Computed properties of NaLiLaBiSe4 (Pm)

NaLiLaBiSe4 was modelled from Li2LaBiSe4 (P2/m) by making a 2 + 2 superlattice of Li and Na (001) planes (on the ordered crystal's own axes).

Method
The geometry is from HSE06 (VASP, 520 eV cutoff) under symmetry constraints. Values from r2SCAN (VASP) and the machine-learned potential PET-OMat-S follow a separate relaxation.

Computing times, on virtual CPUs of a shared AMD EPYC server
Method | k-points | One run
HSE06 (VASP) | 3×2×1 | 6.1 min on 16 CPUs
r2SCAN (VASP) | 6×4×2 | 4 min on 16 CPUs
r2SCAN+D4 (VASP) | 6×4×2 | 11 min on 6 CPUs
CAM-B3LYP (VASP) | 4×2×1 | 6.3 min on 16 CPUs
PET-OMat-S | n/a | under 1 s on 1 CPU
One run is the wall time to compute the 16-atom cell from scratch, at fixed geometry with those k-points, plus any analysis of its bands, orbitals and charges, which differs between methods. Semilocal runs correct the energies, forces and stresses of HSE06 (VASP) for a coarse k-mesh, and a single run's time leaves them out.

Spin-orbit coupling is left out of the properties listed below, though the crystal holds Bi. The HSE06 k-mesh is coarse, which can put its gap about 0.1 eV off.

Structure
The crystal is monoclinic (Pm). Its primitive cell in extended XYZ format, in Å:
16
Lattice="0 -4.2374 0 -7.2143 0 -0.0576 -2.0428 0 -13.8039" pbc="T T T"
Na -0.019 0 -0.003
Na -3.329 -2.119 -10.35
Li -4.623 0 -6.862
Li -5.924 -2.119 -3.559
Se -2.101 0 -8.606
Se -4.784 0 -1.889
Se -4.564 0 -12.124
Se -7.044 0 -5.125
Se -8.041 -2.119 -12.039
Se -3.542 -2.119 -5.231
Se -5.744 -2.119 -8.611
Se -1.193 -2.119 -1.856
La -3.645 -2.119 -0.089
La -8.193 -2.119 -6.897
Bi -6.91 0 -10.333
Bi -2.359 0 -3.512

Properties
Band gap (eV): HSE06 gives 2.11, r2SCAN gives 1.85
Formation energy (eV/atom): HSE06 gives −1.360, r2SCAN gives −1.417, PET-OMat-S gives −1.225
Volume per atom (Å³): HSE06 gives 26.34, r2SCAN gives 26.42, PET-OMat-S gives 26.88
Bulk modulus (GPa): PET-OMat-S gives 32

In HSE06 the gap is indirect. CAM-B3LYP typically makes a semiconductor's gap 2.5 eV too wide. The hybrid CAM-B3LYP in the program VASP disagrees on the band gap, giving 4.49 eV.

Stability
At 0 K, PET-OMat-S finds no imaginary vibration in a supercell of 32 atoms.